Relaxed structures: VIrSi

In VIrSi, every Si atom was replaced by Sn or Pb. Each began in the structure of VIrSi, and the atoms and the lattice relaxed within its symmetry.

VIrSi (F-43m), relaxed in PBEsol (VASP):
{"group": "F-43m", "cell": {"a": 5.692}, "sites": [["Ir", "4c", 0.25, 0.25, 0.25], ["Si", "4b", 0, 0, 0.5], ["V", "4a", 0, 0, 0]]}

VIrSi (F-43m), relaxed in LDA (GPAW):
{"group": "F-43m", "cell": {"a": 5.653}, "sites": [["Ir", "4c", 0.25, 0.25, 0.25], ["Si", "4b", 0, 0, 0.5], ["V", "4a", 0, 0, 0]]}

VIrSi (F-43m), relaxed in rSCAN (GPAW):
{"group": "F-43m", "cell": {"a": 5.716}, "sites": [["Ir", "4c", 0.25, 0.25, 0.25], ["Si", "4b", 0, 0, 0.5], ["V", "4a", 0, 0, 0]]}

VIrSi (F-43m), relaxed in mBEEF (VASP):
{"group": "F-43m", "cell": {"a": 5.683}, "sites": [["Ir", "4c", 0.25, 0.25, 0.25], ["Si", "4b", 0, 0, 0.5], ["V", "4a", 0, 0, 0]]}

VIrSi (F-43m), relaxed in HSE06 (VASP):
{"group": "F-43m", "cell": {"a": 5.693}, "sites": [["Ir", "4c", 0.25, 0.25, 0.25], ["Si", "4b", 0, 0, 0.5], ["V", "4a", 0, 0, 0]]}

VIrSn (F-43m), relaxed in PBEsol (VASP):
{"group": "F-43m", "cell": {"a": 6.021}, "sites": [["Ir", "4c", 0.25, 0.25, 0.25], ["Sn", "4b", 0, 0, 0.5], ["V", "4a", 0, 0, 0]]}

VIrSn (F-43m), relaxed in LDA (GPAW):
{"group": "F-43m", "cell": {"a": 5.969}, "sites": [["Ir", "4c", 0.25, 0.25, 0.25], ["Sn", "4b", 0, 0, 0.5], ["V", "4a", 0, 0, 0]]}

VIrSn (F-43m), relaxed in rSCAN (GPAW):
{"group": "F-43m", "cell": {"a": 6.047}, "sites": [["Ir", "4c", 0.25, 0.25, 0.25], ["Sn", "4b", 0, 0, 0.5], ["V", "4a", 0, 0, 0]]}

VIrSn (F-43m), relaxed in HSE06 (VASP):
{"group": "F-43m", "cell": {"a": 6.029}, "sites": [["Ir", "4c", 0.25, 0.25, 0.25], ["Sn", "4b", 0, 0, 0.5], ["V", "4a", 0, 0, 0]]}

VIrPb (F-43m), relaxed in PBEsol (VASP):
{"group": "F-43m", "cell": {"a": 6.124}, "sites": [["Ir", "4c", 0.25, 0.25, 0.25], ["Pb", "4b", 0, 0, 0.5], ["V", "4a", 0, 0, 0]]}

VIrPb (F-43m), relaxed in LDA (GPAW):
{"group": "F-43m", "cell": {"a": 6.068}, "sites": [["Ir", "4c", 0.25, 0.25, 0.25], ["Pb", "4b", 0, 0, 0.5], ["V", "4a", 0, 0, 0]]}

VIrPb (F-43m), relaxed in rSCAN (GPAW):
{"group": "F-43m", "cell": {"a": 6.152}, "sites": [["Ir", "4c", 0.25, 0.25, 0.25], ["Pb", "4b", 0, 0, 0.5], ["V", "4a", 0, 0, 0]]}

VIrPb (F-43m), relaxed in mBEEF (VASP):
{"group": "F-43m", "cell": {"a": 6.111}, "sites": [["Ir", "4c", 0.25, 0.25, 0.25], ["Pb", "4b", 0, 0, 0.5], ["V", "4a", 0, 0, 0]]}

VIrPb (F-43m), relaxed in HSE06 (VASP):
{"group": "F-43m", "cell": {"a": 6.129}, "sites": [["Ir", "4c", 0.25, 0.25, 0.25], ["Pb", "4b", 0, 0, 0.5], ["V", "4a", 0, 0, 0]]}
